Zr2Hf4SeS (Amm2)

This crystal was modelled from ZrTi2S (Cmcm) by replacing Ti by Hf, then replacing 50% of the S by Se in an ordered pattern.

How was it computed?
Our DFT code relaxed the cell in r2SCAN, with our DFT code's soft PAW datasets, plane waves to 500 eV, Gaussian smearing of 0.1 eV. A copy was also relaxed with the hybrid HSE06 (our DFT code) and PBEsol (our DFT code).

Computing times, on virtual CPUs of a shared AMD EPYC server
Method | k-points | One run
r2SCAN (our DFT code) | 10×10×4 | 3.1 min on 1 CPU
PBEsol (our DFT code) | 10×10×4 | 86 s on 1 CPU
mBEEF (VASP) | 10×10×4 | not given
r2SCAN+SOC (our DFT code) | 10×10×4 | 2.1 min on 4 CPUs
HSE12 (our DFT code) | 8×8×3 | 86 s on 6 CPUs
HSE06 (our DFT code) | 8×8×3 | 72 s on 6 CPUs
One run is the wall time to compute the 8-atom cell from scratch, at fixed geometry with those k-points, plus any analysis of its bands, orbitals and charges, which differs between methods.

The formation energy's elemental references include the S8 molecule. HSE06 tends to make a metal's bands too wide and its moments too large, so a GGA is often nearer to measurement. The density of states is a broadened average over interpolated bands, and can be 20% or more from the value at the Fermi level itself.

Where are the atoms?
{"space_group": "Amm2 (No. 38)", "abc_angstrom": [8.526, 3.616, 10.186], "angles": [90, 90, 90], "sites": [["Se", "2b", 0.5, 0, 0.7721], ["S", "2a", 0, 0, 0.2262], ["Hf", "4c", 0.2874, 0, 0.364], ["Hf", "4c", 0.2009, 0, 0.6382], ["Zr", "2b", 0.5, 0, 0.0574], ["Zr", "2a", 0, 0, 0.9399]]}

What does the calculation predict?
Property | r2SCAN | HSE06 | PBEsol
Formation energy (eV/atom) | −0.772 | −0.763 | −0.771
Volume per atom (Å³) | 19.63 | 19.60 | 19.04
Bulk modulus (GPa) | 128 | 129 | 133
Density of states within 0.4 eV of E_F (states/eV per atom) | 0.56 | 0.43 | 0.61
Shear modulus (GPa) | 61 | 64 | 61

It has no band gap in r2SCAN, and the states at the Fermi level are mainly Hf d and Zr d. It has none in HSE12 or HSE06 either. The machine-learned potential PET-OMat-S disagrees on the shear modulus, giving 43 GPa.

What is known of its stability?
At 0 K, PBEsol finds no imaginary vibration at the zone centre.